Relaxed structures: AgGaAl5

In AgGaAl5, every Al atom was replaced by Si, Zn or Ge. Each began in the structure of AgGaAl5, and the atoms and the lattice relaxed within its symmetry.

AgGaAl5 (P4/mmm), relaxed in N12 (VASP):
{"group": "P4/mmm", "cell": {"a": 3.932, "c": 7.797}, "sites": [["Ag", "1a", 0, 0, 0], ["Al", "1d", 0.5, 0.5, 0.5], ["Al", "4i", 0, 0.5, 0.2356], ["Ga", "1b", 0, 0, 0.5]]}

AgGaAl5 (P4/mmm), relaxed in LAK (VASP):
{"group": "P4/mmm", "cell": {"a": 3.94, "c": 8.131}, "sites": [["Ag", "1a", 0, 0, 0], ["Al", "1d", 0.5, 0.5, 0.5], ["Al", "4i", 0, 0.5, 0.2453], ["Ga", "1b", 0, 0, 0.5]]}

AgGaAl5 (P4/mmm), relaxed in HSE06 (our DFT code):
{"group": "P4/mmm", "cell": {"a": 3.995, "c": 7.815}, "sites": [["Ag", "1a", 0, 0, 0], ["Al", "1d", 0.5, 0.5, 0.5], ["Al", "4i", 0, 0.5, 0.2337], ["Ga", "1b", 0, 0, 0.5]]}

AgGaAl5 (P4/mmm), relaxed in HISS+SOC (our DFT code):
{"group": "P4/mmm", "cell": {"a": 3.978, "c": 7.805}, "sites": [["Ag", "1a", 0, 0, 0], ["Al", "1d", 0.5, 0.5, 0.5], ["Al", "4i", 0, 0.5, 0.2347], ["Ga", "1b", 0, 0, 0.5]]}

AgGaSi5 (P4/mmm), unstable to distortion according to a learned potential, relaxed in PBEsol (our DFT code):
{"group": "P4/mmm", "cell": {"a": 3.567, "c": 9.036}, "sites": [["Ag", "1a", 0, 0, 0], ["Ga", "1b", 0, 0, 0.5], ["Si", "1d", 0.5, 0.5, 0.5], ["Si", "4i", 0, 0.5, 0.2295]]}

AgGaSi5 (P4/mmm), unstable to distortion according to a learned potential, relaxed in N12 (VASP):
{"group": "P4/mmm", "cell": {"a": 3.5, "c": 8.968}, "sites": [["Ag", "1a", 0, 0, 0], ["Ga", "1b", 0, 0, 0.5], ["Si", "1d", 0.5, 0.5, 0.5], ["Si", "4i", 0, 0.5, 0.2375]]}

AgGaSi5 (P4/mmm), unstable to distortion according to a learned potential, relaxed in HSE06 (our DFT code):
{"group": "P4/mmm", "cell": {"a": 3.585, "c": 9.154}, "sites": [["Ag", "1a", 0, 0, 0], ["Ga", "1b", 0, 0, 0.5], ["Si", "1d", 0.5, 0.5, 0.5], ["Si", "4i", 0, 0.5, 0.2355]]}

AgGaSi5 (P4/mmm), unstable to distortion according to a learned potential, relaxed in HISS+SOC (our DFT code):
{"group": "P4/mmm", "cell": {"a": 3.541, "c": 9.312}, "sites": [["Ag", "1a", 0, 0, 0], ["Ga", "1b", 0, 0, 0.5], ["Si", "1d", 0.5, 0.5, 0.5], ["Si", "4i", 0, 0.5, 0.2329]]}

AgGaZn5 (P4/mmm), relaxed in PBEsol (our DFT code):
{"group": "P4/mmm", "cell": {"a": 3.859, "c": 7.486}, "sites": [["Ag", "1a", 0, 0, 0], ["Ga", "1b", 0, 0, 0.5], ["Zn", "1d", 0.5, 0.5, 0.5], ["Zn", "4i", 0, 0.5, 0.2383]]}

AgGaZn5 (P4/mmm), relaxed in N12 (VASP):
{"group": "P4/mmm", "cell": {"a": 3.897, "c": 7.535}, "sites": [["Ag", "1a", 0, 0, 0], ["Ga", "1b", 0, 0, 0.5], ["Zn", "1d", 0.5, 0.5, 0.5], ["Zn", "4i", 0, 0.5, 0.2383]]}

AgGaZn5 (P4/mmm), relaxed in HSE06 (our DFT code):
{"group": "P4/mmm", "cell": {"a": 3.951, "c": 7.618}, "sites": [["Ag", "1a", 0, 0, 0], ["Ga", "1b", 0, 0, 0.5], ["Zn", "1d", 0.5, 0.5, 0.5], ["Zn", "4i", 0, 0.5, 0.2359]]}

AgGaZn5 (P4/mmm), relaxed in HISS+SOC (our DFT code):
{"group": "P4/mmm", "cell": {"a": 3.925, "c": 7.6}, "sites": [["Ag", "1a", 0, 0, 0], ["Ga", "1b", 0, 0, 0.5], ["Zn", "1d", 0.5, 0.5, 0.5], ["Zn", "4i", 0, 0.5, 0.2373]]}

AgGaGe5 (P4/mmm), unstable to distortion according to a learned potential, relaxed in PBEsol (our DFT code):
{"group": "P4/mmm", "cell": {"a": 4.092, "c": 7.946}, "sites": [["Ag", "1a", 0, 0, 0], ["Ga", "1b", 0, 0, 0.5], ["Ge", "1d", 0.5, 0.5, 0.5], ["Ge", "4i", 0, 0.5, 0.2284]]}

AgGaGe5 (P4/mmm), unstable to distortion according to a learned potential, relaxed in N12 (VASP):
{"group": "P4/mmm", "cell": {"a": 4.058, "c": 7.996}, "sites": [["Ag", "1a", 0, 0, 0], ["Ga", "1b", 0, 0, 0.5], ["Ge", "1d", 0.5, 0.5, 0.5], ["Ge", "4i", 0, 0.5, 0.234]]}

AgGaGe5 (P4/mmm), unstable to distortion according to a learned potential, relaxed in LAK (VASP):
{"group": "P4/mmm", "cell": {"a": 4.083, "c": 8.655}, "sites": [["Ag", "1a", 0, 0, 0], ["Ga", "1b", 0, 0, 0.5], ["Ge", "1d", 0.5, 0.5, 0.5], ["Ge", "4i", 0, 0.5, 0.2374]]}

AgGaGe5 (P4/mmm), unstable to distortion according to a learned potential, relaxed in HSE06 (our DFT code):
{"group": "P4/mmm", "cell": {"a": 4.125, "c": 8.047}, "sites": [["Ag", "1a", 0, 0, 0], ["Ga", "1b", 0, 0, 0.5], ["Ge", "1d", 0.5, 0.5, 0.5], ["Ge", "4i", 0, 0.5, 0.2319]]}

AgGaGe5 (P4/mmm), unstable to distortion according to a learned potential, relaxed in HISS+SOC (our DFT code):
{"group": "P4/mmm", "cell": {"a": 4.092, "c": 8.091}, "sites": [["Ag", "1a", 0, 0, 0], ["Ga", "1b", 0, 0, 0.5], ["Ge", "1d", 0.5, 0.5, 0.5], ["Ge", "4i", 0, 0.5, 0.2337]]}

AgGaSi5 (P4/mmm), held on the lattice of AgGaAl5, relaxed in r2SCAN (our DFT code):
{"group": "P4/mmm", "cell": {"a": 3.957, "c": 7.831}, "sites": [["Ag", "1a", 0, 0, 0], ["Ga", "1b", 0, 0, 0.5], ["Si", "1d", 0.5, 0.5, 0.5], ["Si", "4i", 0, 0.5, 0.2497]]}

AgGaSi5 (P4/mmm), held on the lattice of AgGaAl5, relaxed in PBEsol (our DFT code):
{"group": "P4/mmm", "cell": {"a": 3.967, "c": 7.786}, "sites": [["Ag", "1a", 0, 0, 0], ["Ga", "1b", 0, 0, 0.5], ["Si", "1d", 0.5, 0.5, 0.5], ["Si", "4i", 0, 0.5, 0.2431]]}

AgGaSi5 (P4/mmm), held on the lattice of AgGaAl5, relaxed in N12 (VASP):
{"group": "P4/mmm", "cell": {"a": 3.932, "c": 7.796}, "sites": [["Ag", "1a", 0, 0, 0], ["Ga", "1b", 0, 0, 0.5], ["Si", "1d", 0.5, 0.5, 0.5], ["Si", "4i", 0, 0.5, 0.251]]}

AgGaSi5 (P4/mmm), held on the lattice of AgGaAl5, relaxed in HSE06 (our DFT code):
{"group": "P4/mmm", "cell": {"a": 3.995, "c": 7.814}, "sites": [["Ag", "1a", 0, 0, 0], ["Ga", "1b", 0, 0, 0.5], ["Si", "1d", 0.5, 0.5, 0.5], ["Si", "4i", 0, 0.5, 0.245]]}

AgGaSi5 (P4/mmm), held on the lattice of AgGaAl5, relaxed in HISS+SOC (our DFT code):
{"group": "P4/mmm", "cell": {"a": 3.978, "c": 7.805}, "sites": [["Ag", "1a", 0, 0, 0], ["Ga", "1b", 0, 0, 0.5], ["Si", "1d", 0.5, 0.5, 0.5], ["Si", "4i", 0, 0.5, 0.248]]}
